Relaxed structures: NiSi

Films of NiSi with (001) faces were cut to different thicknesses. Each has the bulk's composition, and bare surfaces. The in-plane lattice was held at the bulk's, and all atoms relaxed.

The (001) surface of NiSi (P213), 4.5 Å film, relaxed in LDA (CP2K):
8
Lattice="4.4238 0 0 0 4.4238 0 0 0 16.1373" pbc="T T F"
Si 2.896 1.606 6.66
Ni 3.767 3.772 6.845
Si 1.549 3.794 7.106
Ni 0.636 1.544 7.328
Ni 2.848 0.668 8.809
Si 3.761 2.842 9.031
Ni 1.555 2.864 9.293
Si 0.684 0.606 9.477

The (001) surface of NiSi (P213), 6.7 Å film, relaxed in LDA (CP2K):
12
Lattice="4.4238 0 0 0 4.4238 0 0 0 18.3722" pbc="T T F"
Si 2.984 1.545 6.544
Ni 3.846 3.779 6.786
Si 1.629 3.754 7.132
Ni 0.704 1.565 7.464
Ni 2.843 0.659 8.795
Si 3.733 2.842 8.823
Si 0.69 0.63 9.549
Ni 1.581 2.871 9.578
Ni 3.72 3.777 10.909
Si 2.795 1.542 11.24
Ni 0.578 1.567 11.586
Si 1.44 3.757 11.828

The (001) surface of NiSi (P213), 11.2 Å film, relaxed in LDA (CP2K):
20
Lattice="4.4238 0 0 0 4.4238 0 0 0 22.8421" pbc="T T F"
Si 3.006 1.552 6.522
Ni 3.856 3.815 6.792
Si 1.64 3.801 7.088
Ni 0.725 1.606 7.493
Ni 2.829 0.631 8.82
Si 3.696 2.849 8.787
Si 0.665 0.646 9.576
Ni 1.525 2.846 9.719
Si 2.9 1.507 10.996
Ni 3.764 3.74 10.95
Si 1.524 3.719 11.846
Ni 0.659 1.528 11.892
Ni 2.898 0.634 13.123
Si 3.758 2.858 13.266
Ni 1.595 2.843 14.022
Si 0.728 0.637 14.055
Ni 3.699 3.818 15.349
Si 2.784 1.589 15.754
Ni 0.568 1.603 16.05
Si 1.418 3.764 16.32
